Relaxed structures: BaV3O8

In BaV3O8, one V atom in 12 (site 3 of 3) was replaced by Zn, Ga or Pd. All runs used one cell of 48 atoms, in which the atoms and the lattice relaxed.

Zn substituting for V (site 3 of 3) in BaV3O8 (P21/m), 1 in 12, spin-polarized, relaxed in r2SCAN:
48
Lattice="-7.4334 5.5099 -0.0393 -7.4334 -5.5099 -0.0393 5.051 0 7.9494" pbc="T T T"
O -10.694 -1.377 0.024
O -3.319 -1.377 -0.014
O -6.472 -1.377 0.517
O -6.404 4.132 0.521
V -8.255 -4.073 0.952
V -8.255 1.318 0.952
V -4.784 -4.204 1.447
V -4.784 1.449 1.447
O -6.54 -4.221 1.483
O -6.54 1.466 1.483
O -1.561 0.105 1.631
O -8.994 2.65 1.592
O -8.969 -2.666 1.737
O -8.969 -0.089 1.737
Zn -2.934 -1.377 2.074
V -10.203 -1.377 2.257
O -11.56 -0.047 2.326
O -4.393 -2.843 2.377
O -4.393 0.088 2.377
O -4.127 2.801 2.366
Ba -6.71 -1.377 3.162
Ba -7.153 4.132 3.182
O -9.777 -1.377 3.817
O -2.22 -1.377 3.892
O -7.416 1.365 4.127
O 0.017 1.39 4.166
Ba -2.946 -3.804 4.584
Ba -2.946 1.049 4.584
O -5.594 -2.753 5.539
O -5.594 -0.002 5.539
O -5.616 2.733 5.532
O 1.818 0.022 5.571
V -6.973 1.369 5.704
V 0.46 1.386 5.743
O -8.207 0.003 6.146
O -0.794 -2.779 6.21
O -0.794 0.024 6.21
O -0.774 2.752 6.185
O -3.296 -1.377 6.414
V -5.059 4.132 6.418
O -3.291 4.132 6.44
V -5.054 -1.377 6.472
V -1.55 -1.377 6.851
V -1.558 4.132 6.867
O -3.35 -4.049 7.278
O -3.35 1.294 7.278
O -6.569 1.385 7.83
O 0.864 1.37 7.869

Zn substituting for V (site 3 of 3) in BaV3O8 (P21/m), 1 in 12, spin-polarized, relaxed in PBEsol:
48
Lattice="-7.4374 5.4889 -0.0082 -7.4374 -5.4889 -0.0082 5.0209 0 7.8546" pbc="T T T"
O -3.303 -1.372 0.003
O -10.706 -1.372 0.082
O -6.472 -1.372 0.551
O -6.476 4.117 0.562
V -8.235 -4.074 0.978
V -8.235 1.33 0.978
O -6.527 -4.242 1.52
V -4.774 -4.194 1.473
V -4.774 1.45 1.473
O -6.527 1.498 1.52
O -1.573 0.106 1.641
O -9.011 2.639 1.633
O -8.941 -2.651 1.72
O -8.941 -0.094 1.72
Zn -2.948 -1.372 2.073
V -10.162 -1.372 2.275
O -4.404 -2.821 2.403
O -11.507 -0.037 2.376
O -4.404 0.077 2.403
O -4.069 2.782 2.384
Ba -6.719 -1.372 3.154
Ba -7.208 4.117 3.198
O -9.682 -1.372 3.827
O -2.223 -1.372 3.895
O -7.501 1.35 4.094
O -0.064 1.394 4.102
Ba -2.961 -3.776 4.555
Ba -2.961 1.031 4.555
O -5.651 -2.746 5.496
O -5.651 0.002 5.496
O 1.747 0.025 5.489
O -5.691 2.72 5.481
V -7.033 1.357 5.67
V 0.404 1.387 5.678
O -8.235 0.004 6.145
O -0.837 -2.778 6.156
O -0.837 0.034 6.156
O -0.798 2.741 6.153
O -3.34 4.117 6.327
V -5.103 -1.372 6.427
O -3.347 -1.372 6.364
V -5.108 4.117 6.353
V -1.596 -1.372 6.786
V -1.619 4.117 6.803
O -3.356 -4.065 7.202
O -3.356 1.32 7.202
O -6.61 1.391 7.785
O 0.828 1.353 7.794

Ga substituting for V (site 3 of 3) in BaV3O8 (P21/m), 1 in 12, spin-polarized, relaxed in r2SCAN:
48
Lattice="-7.416 5.5151 -0.0323 -7.416 -5.5151 -0.0323 5.032 0 7.916" pbc="T T T"
O -10.617 -1.379 0.047
O -3.313 -1.379 0.079
O -6.312 4.136 0.54
O -6.462 -1.379 0.563
V -8.258 -4.069 0.987
V -8.258 1.311 0.987
V -4.772 -4.187 1.423
V -4.772 1.43 1.423
O -6.525 -4.176 1.452
O -6.525 1.419 1.452
O -1.557 0.062 1.624
O -8.973 2.696 1.591
O -8.977 -2.689 1.799
O -8.977 -0.068 1.799
Ga -2.912 -1.379 2.012
O -4.308 -2.802 2.323
V -10.235 -1.379 2.257
O -11.587 -0.036 2.322
O -4.308 0.044 2.323
O -4.171 2.793 2.354
Ba -6.722 -1.379 3.201
Ba -7.056 4.136 3.2
O -2.302 -1.379 3.745
O -9.86 -1.379 3.828
O -7.378 1.386 4.07
O 0.038 1.371 4.102
Ba -2.938 -3.85 4.628
Ba -2.938 1.092 4.628
O -5.561 -2.742 5.506
O -5.561 -0.015 5.506
O -5.558 2.763 5.53
O 1.858 -0.005 5.562
V -6.944 1.374 5.657
V 0.472 1.383 5.689
O -8.256 0.015 6.103
O -0.84 2.743 6.135
O -0.814 -2.77 6.179
O -0.814 0.012 6.179
O -3.262 -1.379 6.335
V -5.024 -1.379 6.439
V -5.045 4.136 6.441
O -3.299 4.136 6.499
V -1.534 4.136 6.849
V -1.539 -1.379 6.853
O -3.414 -3.997 7.295
O -3.414 1.24 7.295
O -6.546 1.359 7.797
O 0.87 1.398 7.829

Ga substituting for V (site 3 of 3) in BaV3O8 (P21/m), 1 in 12, spin-polarized, relaxed in PBEsol:
48
Lattice="-7.4054 5.4876 0.0001 -7.4054 -5.4876 0.0001 4.9905 0 7.8353" pbc="T T T"
O -10.643 -1.372 0.102
O -3.282 -1.372 0.092
O -6.394 -1.372 0.573
O -6.398 4.116 0.577
V -8.224 -4.079 1.004
V -8.224 1.335 1.004
O -6.501 -4.183 1.504
V -4.749 -4.161 1.458
O -6.501 1.439 1.504
V -4.749 1.417 1.458
O -8.915 -2.674 1.743
O -8.915 -0.07 1.743
O -1.566 0.053 1.658
O -8.971 2.691 1.658
Ga -2.909 -1.372 2.056
V -10.178 -1.372 2.276
O -4.31 -2.768 2.372
O -11.521 -0.012 2.382
O -4.31 0.024 2.372
O -4.116 2.755 2.382
Ba -6.741 -1.372 3.16
Ba -7.102 4.116 3.217
O -9.713 -1.372 3.835
O -2.285 -1.372 3.802
O -7.442 1.354 4.061
O -0.037 1.39 4.061
Ba -2.963 -3.828 4.591
Ba -2.963 1.084 4.591
O -5.623 -2.742 5.487
O -5.623 -0.001 5.487
O 1.755 0.004 5.498
O -5.651 2.74 5.498
V -6.999 1.359 5.645
V 0.407 1.385 5.645
O -0.844 -2.77 6.116
O -8.248 0.021 6.124
O -0.844 0.026 6.116
O -0.842 2.723 6.124
O -3.317 -1.372 6.34
V -5.078 -1.372 6.419
V -5.091 4.116 6.395
O -3.342 4.116 6.366
V -1.579 -1.372 6.792
V -1.599 4.116 6.797
O -3.4 -4.048 7.216
O -3.4 1.305 7.216
O -6.576 1.371 7.768
O 0.829 1.373 7.767

Pd substituting for V (site 3 of 3) in BaV3O8 (P21/m), 1 in 12, spin-polarized, relaxed in r2SCAN:
48
Lattice="-7.4198 5.5528 -0.0429 -7.4198 -5.5528 -0.0429 5.046 0 7.8988" pbc="T T T"
O -10.652 -1.388 0.021
O -6.362 -1.388 0.539
O -6.369 4.165 0.548
V -8.264 -4.107 0.992
V -8.264 1.331 0.992
O -6.526 -4.209 1.408
V -4.775 -4.231 1.41
O -6.526 1.432 1.408
V -4.775 1.455 1.41
O -8.963 -2.69 1.738
O -8.963 -0.087 1.738
O -8.936 2.683 1.728
O -1.517 0.093 1.771
Pd -2.937 -1.388 1.97
V -10.231 -1.388 2.211
O -11.585 -0.052 2.278
O -4.165 2.829 2.321
O -4.356 -2.892 2.389
O -4.356 0.115 2.389
Ba -6.705 -1.388 3.177
Ba -7.045 4.165 3.2
O -9.842 -1.388 3.783
O -2.432 -1.388 3.823
O -7.364 1.34 4.041
O 0.056 1.436 4.084
Ba -2.966 -3.95 4.627
Ba -2.966 1.173 4.627
O -5.547 2.777 5.42
O -5.535 -2.76 5.49
O -5.535 -0.016 5.49
O 1.873 -0.001 5.463
V -6.928 1.375 5.624
V 0.491 1.402 5.667
O -0.803 -2.785 6.106
O -8.234 0.01 6.1
O -0.803 0.009 6.106
O -0.814 2.766 6.143
V -5.03 4.165 6.323
V -5.005 -1.388 6.413
O -3.235 -1.388 6.39
O -3.281 4.165 6.421
V -1.492 -1.388 6.819
V -1.526 4.165 6.831
O -3.442 -4.12 7.284
O -3.442 1.343 7.284
O -6.52 1.411 7.758
O 0.899 1.366 7.801
O 1.699 -1.388 7.853
